Computed properties of Sc6Se5S (C2/m)

The starting structure is a calculated one from the Alexandria database (agm006122086).

We optimised the atoms and lattice with plane-wave r2SCAN in our DFT code, keeping the symmetry. For comparison we relaxed it with PBEsol (our DFT code), the machine-learned potential SevenNet-l3i5 and r2SCAN+D3(BJ) (our DFT code).

Computing times, on virtual CPUs of a shared AMD EPYC server
Method | k-points | One run
r2SCAN (our DFT code) | 6×6×5 | 1.9 min on 1 CPU
r2SCAN (VASP) | 6×6×5 | not given
PBEsol (our DFT code) | 6×6×5 | 65 s on 1 CPU
r2SCAN-L (VASP) | 6×6×5 | not given
r2SCAN+D3(BJ) (our DFT code) | 6×6×5 | 63 s on 1 CPU
HSE06 (our DFT code) | 6×6×5 | 70 s on 8 CPUs
SevenNet-l3i5 | n/a | under 1 s on 1 CPU
One run is the wall time to compute the 12-atom cell from scratch, at fixed geometry with those k-points, plus any analysis of its bands, orbitals and charges, which differs between methods.

The formation energy's elemental references include the S8 molecule. The density of states is a broadened average over interpolated bands, and can be 20% or more from the value at the Fermi level itself.

Formation energy (eV/atom): r2SCAN gives −1.905, PBEsol gives −1.758, SevenNet-l3i5 gives −1.666, r2SCAN+D3(BJ) gives −1.961
Volume per atom (Å³): r2SCAN gives 20.08, PBEsol gives 19.31, SevenNet-l3i5 gives 20.16, r2SCAN+D3(BJ) gives 19.67
Bulk modulus (GPa): PBEsol gives 89, SevenNet-l3i5 gives 78
Density of states within 0.4 eV of E_F (states/eV per atom): r2SCAN gives 0.32, PBEsol gives 0.39, r2SCAN+D3(BJ) gives 0.33
Shear modulus (GPa): PBEsol gives 50, SevenNet-l3i5 gives 29
Debye temperature from elasticity (K): PBEsol gives 391, SevenNet-l3i5 gives 301
Highest phonon at Γ (cm⁻¹): PBEsol gives 417, SevenNet-l3i5 gives 349

It has no band gap in r2SCAN, and the states at the Fermi level are mainly Sc d.

At 0 K, PBEsol finds no imaginary vibration at the zone centre.

Monoclinic, C2/m (No. 12), with a = 6.659 Å, b = 11.537 Å, c = 6.645 Å, β = 109.3°
S 2d (0, 1/2, 1/2)
Sc 4i (0.723, 0, 0.268), 8j (0.274, 0.1504, 0.271)
Se 2a (0, 0, 0), 4g (0, 0.3277, 0), 4h (0, 0.1659, 1/2)